Relaxed structures: Cs2AgNbS4

In Cs2AgNbS4, one Ag atom in 4 was replaced by Cd, Au or Pb. All runs used one cell of 32 atoms, in which the atoms and the lattice relaxed.

Cs2AgNbS4 (P-1), relaxed in HSE06:
{"group": "P-1", "cell": {"a": 6.003, "b": 7.83, "c": 12.895, "alpha": 84.88, "beta": 76.54, "gamma": 67.46}, "sites": [["Ag", "2i", 0.125, 0.75, 0.75], ["Cs", "2i", 0.1968, 0.25, 0.6063], ["Cs", "2i", 0.4469, 0.75, 0.1063], ["Nb", "2i", 0.375, 0.25, 0.25], ["S", "2i", 0.1215, 0.4369, 0.1444], ["S", "2i", 0.2029, 0.063, 0.3557], ["S", "2i", 0.266, 0.9369, 0.8557], ["S", "2i", 0.4414, 0.4369, 0.3557]]}

Cs2AgNbS4 (started in P-1), relaxed in PBEsol (doubtful: it relaxed to a cell whose proportions differ from the given one's by over 8%):
{"group": "Fddd", "origin": 2, "cell": {"a": 5.856, "b": 14.072, "c": 24.381}, "sites": [["Ag", "8b", 0.125, 0.125, 0.625], ["Cs", "16g", 0.125, 0.125, 0.3041], ["Nb", "8a", 0.125, 0.125, 0.125], ["S", "32h", 0.0947, 0.2789, 0.4294]]}

Cs2AgNbS4 (started in P-1), relaxed in r2SCAN:
{"group": "C2/c", "cell": {"a": 14.31, "b": 5.971, "c": 14.349, "beta": 119.9}, "sites": [["Ag", "4e", 0, 0.1249, 0.25], ["Cs", "8f", 0.1789, 0.375, 0.1077], ["Nb", "4e", 0, 0.3751, 0.75], ["S", "8f", 0.0413, 0.1592, 0.643], ["S", "8f", 0.1483, 0.409, 0.357]]}

Cd substituting for Ag in Cs2AgNbS4 (P-1), 1 in 4, spin-polarized, relaxed in HSE06:
32
Lattice="-3.0577 -7.2219 -0.006 -9.1518 7.2125 0.0061 3.0525 -0.0082 -12.5116" pbc="T T T"
Nb -3.046 0.008 -12.495
Ag 0.008 -0.016 -12.457
S -1.255 -5.898 -11.193
S -4.37 1.358 -11.212
S -4.778 5.84 -11.217
S -1.778 -1.332 -11.149
Cs -7.579 3.548 -10.784
Cs -4.555 -3.627 -10.644
Cs -9.069 -0.066 -8.081
Cs -3.13 0.064 -8.04
S 0.227 -2.337 -7.623
S -5.962 -2.181 -7.573
S -6.288 2.272 -7.595
S -3.271 -5.002 -7.483
Cd -1.532 -3.688 -6.279
Nb -7.573 3.598 -6.278
Nb -4.748 -3.605 -6.238
Ag -4.638 3.68 -6.237
S -3.181 -2.301 -5.003
S -8.862 2.236 -4.957
S -6.384 5.006 -4.955
S -2.96 2.266 -4.876
Cs -0.225 -0.057 -4.461
Cs -5.909 0.015 -4.433
Cs -4.563 -3.602 -1.82
Cs -7.556 3.638 -1.78
S -10.938 1.288 -1.376
S -1.316 -1.393 -1.281
S -7.356 -1.328 -1.336
S -4.783 1.367 -1.269
Ag -9.149 -0.007 -0.047
Nb -9.146 7.185 -0.007

Cd substituting for Ag in Cs2AgNbS4 (P-1), 1 in 4, spin-polarized, relaxed in PBEsol (doubtful: it relaxed to a cell whose proportions differ from the given one's by over 8%):
32
Lattice="-2.9906 -6.989 0.0007 -8.981 6.9927 -0.0028 2.9908 0.0012 -12.166" pbc="T T T"
Nb -2.996 0.008 -12.161
Ag -0.002 -0.003 -12.147
S -4.314 1.361 -10.865
S -4.674 5.633 -10.875
S -1.294 -5.662 -10.832
S -1.7 -1.329 -10.827
Cs -7.474 3.488 -10.452
Cs -4.505 -3.481 -10.442
Cs -8.888 -0.035 -7.822
Cs -3.083 0.043 -7.816
S -3.218 -4.823 -7.367
S 0.222 -2.161 -7.371
S -5.868 -2.119 -7.416
S -6.101 2.134 -7.426
Nb -4.628 -3.499 -6.078
Cd -1.496 -3.494 -6.12
Nb -7.346 3.509 -6.087
Ag -4.492 3.501 -6.056
S -3.196 -2.182 -4.808
S -8.774 2.184 -4.82
S -2.872 2.114 -4.73
S -6.115 4.885 -4.735
Cs -5.981 0.007 -4.346
Cs -0.007 -0.001 -4.35
Cs -4.502 -3.504 -1.712
Cs -7.469 3.504 -1.732
S -7.283 -1.342 -1.318
S -1.316 -1.346 -1.318
S -10.674 1.346 -1.327
S -4.671 1.346 -1.307
Ag -8.979 0.004 -0.02
Nb -8.981 6.984 -0.007

Cd substituting for Ag in Cs2AgNbS4 (P-1), 1 in 4, spin-polarized, relaxed in r2SCAN:
32
Lattice="-3.046 -7.1071 0.0001 -9.1475 7.1109 0.0001 3.0486 -0.0009 -12.4177" pbc="T T T"
Nb -3.048 0.007 -12.411
Ag 0 -0.003 -12.399
S -1.292 -5.774 -11.081
S -1.75 -1.334 -11.072
S -4.366 1.363 -11.108
S -4.783 5.748 -11.118
Cs -7.612 3.549 -10.652
Cs -4.583 -3.543 -10.647
Cs -9.063 -0.038 -7.987
Cs -3.129 0.04 -7.981
S -6.239 2.186 -7.555
S -3.277 -4.884 -7.495
S -5.953 -2.177 -7.55
S 0.228 -2.226 -7.501
Nb -4.708 -3.561 -6.205
Cd -1.523 -3.556 -6.241
Nb -7.486 3.565 -6.211
Ag -4.575 3.558 -6.179
S -3.259 -2.243 -4.933
S -8.93 2.243 -4.938
S -6.253 4.947 -4.855
S -2.9 2.167 -4.849
Cs -6.089 0.005 -4.43
Cs -0.007 -0.003 -4.436
Cs -4.581 -3.559 -1.76
Cs -7.613 3.561 -1.774
S -7.394 -1.345 -1.32
S -1.316 -1.348 -1.324
S -10.894 1.351 -1.331
S -4.783 1.351 -1.312
Ag -9.145 0.006 -0.018
Nb -9.147 7.105 -0.005

Au substituting for Ag in Cs2AgNbS4 (P-1), 1 in 4, relaxed in HSE06:
32
Lattice="-2.9816 -7.2385 -0.0002 -8.9462 7.2391 0.0004 2.9822 -0.0006 -12.5466" pbc="T T T"
Ag -5.964 -0.003 -12.54
Nb 2.981 -0.001 -12.542
S -1.276 -5.883 -11.218
S -1.708 -1.356 -11.228
S -4.249 1.352 -11.218
S -4.695 5.884 -11.212
Cs -4.469 -3.616 -10.747
Cs -7.461 3.617 -10.743
Cs -8.971 0.004 -8.067
Cs -2.953 -0.006 -8.071
S -3.151 -4.973 -7.606
S -5.715 -2.266 -7.593
S 0.171 -2.265 -7.604
S -6.212 2.266 -7.592
Nb -4.43 -3.617 -6.274
Au -1.49 -3.619 -6.266
Nb -7.497 3.617 -6.272
Ag -4.473 3.619 -6.281
S -2.737 2.273 -4.957
S -6.208 4.964 -4.955
S -3.154 -2.259 -4.939
S -8.773 2.259 -4.939
Cs -5.963 0.001 -4.482
Cs 0.002 0.001 -4.472
Cs -4.468 -3.621 -1.803
Cs -7.463 3.62 -1.8
S -7.238 -1.352 -1.331
S -1.27 -1.356 -1.326
S -10.654 1.355 -1.32
S -4.694 1.356 -1.333
Nb -5.964 0 -0.004
Ag -2.983 0.003 -0.006

Au substituting for Ag in Cs2AgNbS4 (P-1), 1 in 4, relaxed in r2SCAN:
32
Lattice="-2.9687 -7.1558 -0.0003 -8.9067 7.1561 0.0004 2.969 -0.0006 -12.4507" pbc="T T T"
Ag -5.938 -0.003 -12.445
Nb 2.968 -0.001 -12.448
S -1.288 -5.799 -11.118
S -1.683 -1.359 -11.125
S -4.252 1.357 -11.116
S -4.654 5.795 -11.111
Cs -4.451 -3.575 -10.675
Cs -7.427 3.575 -10.673
Cs -8.927 0 -7.995
Cs -2.945 -0.003 -7.998
S -3.127 -4.936 -7.561
S -5.712 -2.217 -7.554
S 0.16 -2.22 -7.56
S -6.163 2.218 -7.554
Nb -4.42 -3.575 -6.226
Au -1.484 -3.578 -6.218
Nb -7.455 3.575 -6.225
Ag -4.453 3.578 -6.232
S -3.129 -2.213 -4.887
S -8.746 2.212 -4.887
S -2.746 2.225 -4.901
S -6.16 4.929 -4.899
Cs -5.936 0.001 -4.458
Cs 0.002 0.001 -4.45
Cs -4.45 -3.58 -1.778
Cs -7.429 3.579 -1.776
S -7.225 -1.356 -1.336
S -1.284 -1.358 -1.331
S -10.589 1.359 -1.327
S -4.654 1.36 -1.337
Nb -5.937 0 -0.003
Ag -2.97 0.002 -0.005

Pb substituting for Ag in Cs2AgNbS4 (P-1), 1 in 4, spin-polarized, relaxed in HSE06 (doubtful: the result may have an error that comes from the set-up or the analysis):
32
Lattice="-3.1568 -7.3078 -0.0212 -9.1752 7.1855 0.0947 3.1629 -0.0345 -12.479" pbc="T T T"
Nb -6.046 7.015 -12.37
Ag 0.041 -0.154 -12.264
Nb -3.056 -0.144 -12.342
S -1.24 -6.068 -11.163
S -4.426 1.233 -11.132
S -4.672 5.713 -11.081
S -1.803 -1.434 -10.935
Cs -7.391 3.335 -10.671
Cs -4.739 -3.797 -10.562
Cs -8.708 -0.044 -7.996
S 0.921 -1.902 -7.932
Cs -3.361 0.074 -7.897
Pb -1.442 -3.583 -7.735
S -5.918 -2.404 -7.393
S -6.148 2.259 -7.353
S -3.598 -5.358 -7.282
Nb -7.414 3.853 -6.311
Nb -4.689 -3.774 -6.021
Ag -4.489 3.635 -5.942
S -9.237 2.877 -5.336
S -6.243 5.071 -4.779
S -3.399 -2.454 -4.739
S -2.856 2.276 -4.61
Cs -0.386 -0.374 -4.46
Cs -6.075 -0.097 -4.293
Cs -7.59 3.603 -1.754
Cs -4.595 -3.721 -1.632
S -11.132 0.995 -1.37
S -7.443 -1.495 -1.207
S -1.406 -1.542 -1.153
S -4.891 1.222 -1.152
Ag -9.288 -0.173 -0.007

Pb substituting for Ag in Cs2AgNbS4 (P-1), 1 in 4, spin-polarized, relaxed in PBEsol (doubtful: the result may have an error that comes from the set-up or the analysis):
32
Lattice="-3.0769 -7.1428 -0.024 -8.8759 6.9942 0.0705 3.0405 -0.0215 -12.0671" pbc="T T T"
Nb -2.993 -0.159 -11.945
Nb -5.884 6.867 -11.946
Ag 0.001 -0.136 -11.836
S -1.318 -5.883 -10.692
S -4.359 1.221 -10.731
S -4.519 5.531 -10.678
S -1.732 -1.464 -10.54
Cs -7.265 3.28 -10.356
Cs -4.59 -3.754 -10.289
S 0.8 -1.748 -7.656
Cs -8.444 -0.034 -7.697
Cs -3.261 0.053 -7.621
Pb -1.492 -3.502 -7.506
S -5.751 -2.351 -7.249
S -5.925 2.226 -7.222
S -3.461 -5.381 -7.123
Nb -7.191 3.781 -6.115
Nb -4.511 -3.724 -5.888
Ag -4.327 3.542 -5.778
S -8.977 2.746 -5.128
S -3.211 -2.404 -4.601
S -5.982 4.976 -4.58
S -2.771 2.151 -4.473
Cs -0.321 -0.342 -4.297
Cs -5.881 -0.084 -4.223
Cs -7.429 3.45 -1.696
Cs -4.489 -3.638 -1.585
S -10.751 1.032 -1.33
S -7.271 -1.511 -1.231
S -1.415 -1.493 -1.156
S -4.699 1.203 -1.164
Ag -9.015 -0.198 0.006

Pb substituting for Ag in Cs2AgNbS4 (P-1), 1 in 4, spin-polarized, relaxed in r2SCAN (doubtful: the result may have an error that comes from the set-up or the analysis):
32
Lattice="-3.1458 -7.2424 -0.0278 -9.0976 7.1016 0.0895 3.1289 -0.036 -12.3388" pbc="T T T"
Nb -3.053 -0.174 -12.208
Nb -6.016 6.931 -12.217
Ag 0.018 -0.17 -12.103
S -1.293 -6.013 -10.989
S -4.427 1.208 -10.991
S -4.64 5.606 -10.937
S -1.791 -1.478 -10.796
Cs -7.402 3.28 -10.582
Cs -4.693 -3.811 -10.481
S 0.88 -1.809 -7.851
Cs -8.624 -0.033 -7.885
Cs -3.324 0.064 -7.783
Pb -1.451 -3.54 -7.696
S -5.872 -2.39 -7.355
S -6.075 2.266 -7.329
S -3.539 -5.367 -7.225
Nb -7.348 3.847 -6.254
Nb -4.643 -3.768 -5.972
Ag -4.441 3.607 -5.877
S -9.157 2.835 -5.266
S -3.352 -2.447 -4.676
S -6.157 5.061 -4.712
S -2.847 2.207 -4.562
Cs -0.36 -0.377 -4.405
Cs -6.057 -0.074 -4.298
Cs -7.579 3.523 -1.745
Cs -4.597 -3.698 -1.6
S -11.04 1 -1.35
S -7.422 -1.518 -1.223
S -1.427 -1.529 -1.161
S -4.839 1.2 -1.158
Ag -9.233 -0.202 0.004
